Relaxed structures: SnSi5C6

Biaxial strain was applied to SnSi5C6 in the (0001) plane. Positive strain is tensile. Indices refer to the conventional cell of the ordered crystal (P3m1). The atoms and the rest of the lattice relaxed, so that the only stress is the imposed one.

SnSi5C6 (P3m1), relaxed in PBE+D3 (CP2K):
{"group": "P3m1", "cell": {"a": 3.166, "c": 15.616}, "sites": [["C", "1a", 0, 0, 0.1916], ["C", "1a", 0, 0, 0.5509], ["C", "1b", "1/3", "2/3", 0.0328], ["C", "1b", "1/3", "2/3", 0.7112], ["C", "1c", "2/3", "1/3", 0.3929], ["C", "1c", "2/3", "1/3", 0.8715], ["Si", "1a", 0, 0, 0.6717], ["Si", "1b", "1/3", "2/3", 0.1538], ["Si", "1b", "1/3", "2/3", 0.8321], ["Si", "1c", "2/3", "1/3", 0.5113], ["Si", "1c", "2/3", "1/3", 0.9929], ["Sn", "1a", 0, 0, 0.3335]]}

SnSi5C6 (P3m1), -0.8% biaxial strain in the (0001) plane, relaxed in PBE (VASP):
{"group": "P3m1", "cell": {"a": 3.151, "c": 15.708}, "sites": [["C", "1a", 0, 0, 0.1917], ["C", "1a", 0, 0, 0.551], ["C", "1b", "1/3", "2/3", 0.0329], ["C", "1b", "1/3", "2/3", 0.7115], ["C", "1c", "2/3", "1/3", 0.3933], ["C", "1c", "2/3", "1/3", 0.8717], ["Si", "1a", 0, 0, 0.6716], ["Si", "1b", "1/3", "2/3", 0.1537], ["Si", "1b", "1/3", "2/3", 0.8321], ["Si", "1c", "2/3", "1/3", 0.5112], ["Si", "1c", "2/3", "1/3", 0.9928], ["Sn", "1a", 0, 0, 0.3325]]}

SnSi5C6 (P3m1), -0.8% biaxial strain in the (0001) plane, relaxed in PBE+D3 (CP2K):
{"group": "P3m1", "cell": {"a": 3.141, "c": 15.641}, "sites": [["C", "1a", 0, 0, 0.1916], ["C", "1a", 0, 0, 0.5511], ["C", "1b", "1/3", "2/3", 0.0328], ["C", "1b", "1/3", "2/3", 0.7114], ["C", "1c", "2/3", "1/3", 0.3933], ["C", "1c", "2/3", "1/3", 0.8717], ["Si", "1a", 0, 0, 0.6716], ["Si", "1b", "1/3", "2/3", 0.1536], ["Si", "1b", "1/3", "2/3", 0.832], ["Si", "1c", "2/3", "1/3", 0.5113], ["Si", "1c", "2/3", "1/3", 0.9927], ["Sn", "1a", 0, 0, 0.3332]]}

SnSi5C6 (P3m1), -1.6% biaxial strain in the (0001) plane, relaxed in PBE (VASP):
{"group": "P3m1", "cell": {"a": 3.125, "c": 15.736}, "sites": [["C", "1a", 0, 0, 0.1918], ["C", "1a", 0, 0, 0.5513], ["C", "1b", "1/3", "2/3", 0.033], ["C", "1b", "1/3", "2/3", 0.7117], ["C", "1c", "2/3", "1/3", 0.3937], ["C", "1c", "2/3", "1/3", 0.8719], ["Si", "1a", 0, 0, 0.6716], ["Si", "1b", "1/3", "2/3", 0.1534], ["Si", "1b", "1/3", "2/3", 0.832], ["Si", "1c", "2/3", "1/3", 0.5112], ["Si", "1c", "2/3", "1/3", 0.9926], ["Sn", "1a", 0, 0, 0.3321]]}

SnSi5C6 (P3m1), -1.6% biaxial strain in the (0001) plane, relaxed in PBE+D3 (CP2K):
{"group": "P3m1", "cell": {"a": 3.115, "c": 15.668}, "sites": [["C", "1a", 0, 0, 0.1917], ["C", "1a", 0, 0, 0.5513], ["C", "1b", "1/3", "2/3", 0.0329], ["C", "1b", "1/3", "2/3", 0.7116], ["C", "1c", "2/3", "1/3", 0.3937], ["C", "1c", "2/3", "1/3", 0.8718], ["Si", "1a", 0, 0, 0.6715], ["Si", "1b", "1/3", "2/3", 0.1533], ["Si", "1b", "1/3", "2/3", 0.8319], ["Si", "1c", "2/3", "1/3", 0.5113], ["Si", "1c", "2/3", "1/3", 0.9925], ["Sn", "1a", 0, 0, 0.3328]]}

SnSi5C6 (P3m1), -2.4% biaxial strain in the (0001) plane, relaxed in PBE (VASP):
{"group": "P3m1", "cell": {"a": 3.1, "c": 15.766}, "sites": [["C", "1a", 0, 0, 0.1918], ["C", "1a", 0, 0, 0.5516], ["C", "1b", "1/3", "2/3", 0.033], ["C", "1b", "1/3", "2/3", 0.7119], ["C", "1c", "2/3", "1/3", 0.3941], ["C", "1c", "2/3", "1/3", 0.8721], ["Si", "1a", 0, 0, 0.6715], ["Si", "1b", "1/3", "2/3", 0.1532], ["Si", "1b", "1/3", "2/3", 0.8318], ["Si", "1c", "2/3", "1/3", 0.5112], ["Si", "1c", "2/3", "1/3", 0.9924], ["Sn", "1a", 0, 0, 0.3317]]}

SnSi5C6 (P3m1), -2.4% biaxial strain in the (0001) plane, relaxed in PBE+D3 (CP2K):
{"group": "P3m1", "cell": {"a": 3.09, "c": 15.696}, "sites": [["C", "1a", 0, 0, 0.1917], ["C", "1a", 0, 0, 0.5515], ["C", "1b", "1/3", "2/3", 0.0329], ["C", "1b", "1/3", "2/3", 0.7118], ["C", "1c", "2/3", "1/3", 0.3941], ["C", "1c", "2/3", "1/3", 0.872], ["Si", "1a", 0, 0, 0.6714], ["Si", "1b", "1/3", "2/3", 0.153], ["Si", "1b", "1/3", "2/3", 0.8317], ["Si", "1c", "2/3", "1/3", 0.5112], ["Si", "1c", "2/3", "1/3", 0.9923], ["Sn", "1a", 0, 0, 0.3324]]}

SnSi5C6 (P3m1), -2.4% biaxial strain in the (0001) plane, other dimensions held, relaxed in PBE (VASP):
{"group": "P3m1", "cell": {"a": 3.1, "c": 15.679}, "sites": [["C", "1a", 0, 0, 0.1918], ["C", "1a", 0, 0, 0.5515], ["C", "1b", "1/3", "2/3", 0.033], ["C", "1b", "1/3", "2/3", 0.7118], ["C", "1c", "2/3", "1/3", 0.3939], ["C", "1c", "2/3", "1/3", 0.872], ["Si", "1a", 0, 0, 0.6716], ["Si", "1b", "1/3", "2/3", 0.1533], ["Si", "1b", "1/3", "2/3", 0.8319], ["Si", "1c", "2/3", "1/3", 0.5113], ["Si", "1c", "2/3", "1/3", 0.9925], ["Sn", "1a", 0, 0, 0.3317]]}

SnSi5C6 (P3m1), -2.4% biaxial strain in the (0001) plane, other dimensions held, relaxed in PBE+D3 (CP2K):
{"group": "P3m1", "cell": {"a": 3.09, "c": 15.615}, "sites": [["C", "1a", 0, 0, 0.1917], ["C", "1a", 0, 0, 0.5514], ["C", "1b", "1/3", "2/3", 0.0329], ["C", "1b", "1/3", "2/3", 0.7117], ["C", "1c", "2/3", "1/3", 0.3939], ["C", "1c", "2/3", "1/3", 0.8719], ["Si", "1a", 0, 0, 0.6715], ["Si", "1b", "1/3", "2/3", 0.1532], ["Si", "1b", "1/3", "2/3", 0.8318], ["Si", "1c", "2/3", "1/3", 0.5113], ["Si", "1c", "2/3", "1/3", 0.9924], ["Sn", "1a", 0, 0, 0.3324]]}
